Crystal record: Ag2Fe2SeTe3 (C2)

Ag2Fe2SeTe3 was derived from Ag2Ga2SeTe3 (C2) by replacing Ga by Fe.

Method
Structure relaxed by r2SCAN in our DFT code. Relaxed separately: the hybrid HSE06 (our DFT code) and PBEsol (our DFT code).

Computing times, on virtual CPUs of a shared AMD EPYC server
Method | k-points | One run
r2SCAN (our DFT code) | 7×7×7 | 3.5 min on 8 CPUs
PBEsol (our DFT code) | 7×7×7 | 3.8 min on 2 CPUs
r2SCAN (our DFT code, second run) | 7×7×7 | 2.9 min on 12 CPUs
mBEEF (VASP) | 7×7×7 | not given
HSE06 (our DFT code) | 7×7×7 | 8.3 min on 16 CPUs
HISS (our DFT code) | 7×7×7 | 5.4 min on 16 CPUs
One run is the wall time to compute the 8-atom cell from scratch, at fixed geometry with those k-points, plus any analysis of its bands, orbitals and charges, which differs between methods.

r2SCAN tends to overstate a metal's moments. HSE06 tends to make a metal's bands too wide and its moments too large, so a GGA is often nearer to measurement. The density of states is a broadened average over interpolated bands, and can be 20% or more from the value at the Fermi level itself. Bulk Ag2Fe2SeTe3 was computed with parallel spins. At its relaxed geometry under PBEsol, the lower of two antiparallel starts ends about 320 meV per magnetic atom lower, so the moment, gap and stability given are not the ground state's. That test may not hold for r2SCAN, which finds much larger moments.

Structure
The crystal is monoclinic, C2 (No. 5), with a = 13.394 Å, b = 6.199 Å, c = 6.142 Å, β = 116.9°. Its sites are Fe 4c (0.1179, 0.477, 0.381); Se 2b (0, 0.264, 1/2); Ag 4c (0.1211, 0.001, 0.861); Te 2a (0, 0.716, 0), 4c (0.2502, 0.238, 0.277).

Stability
At 0 K, r2SCAN finds no imaginary vibration at the zone centre.

Properties
Formation energy (eV/atom): r2SCAN gives −0.044, HSE06 gives −0.155, PBEsol gives 0.135
Spin moment per atom (μB): r2SCAN gives 1.08, HSE06 gives 1.08, PBEsol gives 0.70
Volume per atom (Å³): r2SCAN gives 28.42, HSE06 gives 28.99, PBEsol gives 25.77
Density of states at E_F (states/eV per atom): r2SCAN gives 0.60, HSE06 gives 0.39, PBEsol gives 1.21
Highest phonon at Γ (cm⁻¹): r2SCAN gives 241, PBEsol gives 281

It has no band gap in r2SCAN. It has none in HSE06 or HISS either.